Relaxed structures: KO3Br

In KO3Br, one K atom in 7 was replaced by Na or Rb. All runs used one cell of 35 atoms, in which the atoms and the lattice relaxed.

KO3Br (R3m), relaxed in r2SCAN (VASP):
{"group": "R3m", "cell": {"a": 5.952, "c": 8.2}, "sites": [["Br", "3a", 0, 0, 0.4941], ["K", "3a", 0, 0, 0.9837], ["O", "9b", 0.1858, 0.3716, 0.2457]]}

KO3Br (started in R3m), relaxed in LDA (SIESTA):
{"group": "R3", "cell": {"a": 5.741, "c": 7.827}, "sites": [["Br", "3a", 0, 0, 0.4911], ["K", "3a", 0, 0, 0.9766], ["O", "9b", 0.1779, 0.8219, 0.2491]]}

Na substituting for K in KO3Br (R3m), 1 in 7, relaxed in r2SCAN (VASP):
{"group": "R3", "cell": {"a": 15.626, "c": 8.28}, "sites": [["Br", "3a", 0, 0, 0.5105], ["Br", "9b", 0.0486, 0.2364, 0.1714], ["Br", "9b", 0.1447, 0.7135, 0.5093], ["K", "9b", 0.0478, 0.2405, 0.6805], ["K", "9b", 0.1437, 0.7146, 0.0146], ["Na", "3a", 0, 0, 0.9609], ["O", "9b", 0.0221, 0.1069, 0.4278], ["O", "9b", 0.0376, 0.7446, 0.7531], ["O", "9b", 0.0669, 0.3409, 0.0838], ["O", "9b", 0.082, 0.8631, 0.0919], ["O", "9b", 0.1259, 0.1027, 0.7684], ["O", "9b", 0.1696, 0.8195, 0.4199], ["O", "9b", 0.185, 0.4627, 0.7538]]}

Na substituting for K in KO3Br (R3m), 1 in 7, relaxed in PBEsol (VASP):
{"group": "R3", "cell": {"a": 15.569, "c": 8.255}, "sites": [["Br", "3a", 0, 0, 0.4895], ["Br", "9b", 0.0468, 0.8113, 0.1566], ["Br", "9b", 0.1454, 0.4304, 0.4946], ["K", "9b", 0.0479, 0.8103, 0.6532], ["K", "9b", 0.1407, 0.4265, 0.9876], ["Na", "3a", 0, 0, 0.0355], ["O", "9b", 0.0088, 0.4007, 0.2489], ["O", "9b", 0.0153, 0.5128, 0.9126], ["O", "9b", 0.0234, 0.8979, 0.2333], ["O", "9b", 0.0574, 0.2053, 0.9124], ["O", "9b", 0.0774, 0.7052, 0.9124], ["O", "9b", 0.1079, 0.0222, 0.573], ["O", "9b", 0.1965, 0.7477, 0.5754]]}

Na substituting for K in KO3Br (R3m), 1 in 7, relaxed in LDA (SIESTA):
{"group": "R3", "cell": {"a": 15.106, "c": 7.868}, "sites": [["Br", "3a", 0, 0, 0.5126], ["Br", "9b", 0.0478, 0.2358, 0.1749], ["Br", "9b", 0.1439, 0.7139, 0.5114], ["K", "9b", 0.0476, 0.2401, 0.6878], ["K", "9b", 0.1431, 0.7147, 0.0244], ["Na", "3a", 0, 0, 0.9779], ["O", "9b", 0.0225, 0.112, 0.4233], ["O", "9b", 0.0336, 0.625, 0.4168], ["O", "9b", 0.0688, 0.3461, 0.0797], ["O", "9b", 0.0761, 0.8614, 0.0881], ["O", "9b", 0.1226, 0.0994, 0.7609], ["O", "9b", 0.1686, 0.8251, 0.416], ["O", "9b", 0.189, 0.4596, 0.7517]]}

Rb substituting for K in KO3Br (R3m), 1 in 7, relaxed in r2SCAN (VASP):
{"group": "R3", "cell": {"a": 15.849, "c": 8.167}, "sites": [["Br", "3a", 0, 0, 0.5027], ["Br", "9b", 0.0481, 0.241, 0.1734], ["Br", "9b", 0.1414, 0.7145, 0.5052], ["K", "9b", 0.0483, 0.2369, 0.6856], ["K", "9b", 0.1434, 0.7143, 0.0161], ["O", "9b", 0.0215, 0.1048, 0.4172], ["O", "9b", 0.0358, 0.6304, 0.4232], ["O", "9b", 0.0697, 0.3472, 0.0941], ["O", "9b", 0.0895, 0.8685, 0.0838], ["O", "9b", 0.137, 0.1088, 0.7468], ["O", "9b", 0.1602, 0.8192, 0.4234], ["O", "9b", 0.1742, 0.4504, 0.7529], ["Rb", "3a", 0, 0, 0.0272]]}

Rb substituting for K in KO3Br (R3m), 1 in 7, relaxed in PBEsol (VASP):
{"group": "R3", "cell": {"a": 15.761, "c": 8.181}, "sites": [["Br", "3a", 0, 0, 0.5037], ["Br", "9b", 0.0481, 0.2408, 0.1742], ["Br", "9b", 0.1417, 0.7145, 0.5056], ["K", "9b", 0.0483, 0.237, 0.6825], ["K", "9b", 0.1432, 0.7143, 0.0133], ["O", "9b", 0.0218, 0.1061, 0.4181], ["O", "9b", 0.0351, 0.6294, 0.4227], ["O", "9b", 0.0696, 0.3479, 0.0936], ["O", "9b", 0.0878, 0.8673, 0.0853], ["O", "9b", 0.1351, 0.1072, 0.7489], ["O", "9b", 0.1611, 0.8205, 0.4233], ["O", "9b", 0.1759, 0.4509, 0.7542], ["Rb", "3a", 0, 0, 0.0261]]}

Rb substituting for K in KO3Br (R3m), 1 in 7, relaxed in LDA (SIESTA):
{"group": "R3", "cell": {"a": 15.267, "c": 7.806}, "sites": [["Br", "3a", 0, 0, 0.5063], ["Br", "9b", 0.048, 0.2406, 0.1763], ["Br", "9b", 0.1417, 0.7147, 0.5083], ["K", "9b", 0.0479, 0.2367, 0.6927], ["K", "9b", 0.1436, 0.7142, 0.0221], ["O", "9b", 0.0224, 0.1105, 0.4146], ["O", "9b", 0.0306, 0.626, 0.4194], ["O", "9b", 0.0706, 0.3523, 0.0901], ["O", "9b", 0.0833, 0.8637, 0.0808], ["O", "9b", 0.1309, 0.1038, 0.7445], ["O", "9b", 0.1622, 0.8252, 0.4202], ["O", "9b", 0.1794, 0.4499, 0.7497], ["Rb", "3a", 0, 0, 0.0327]]}
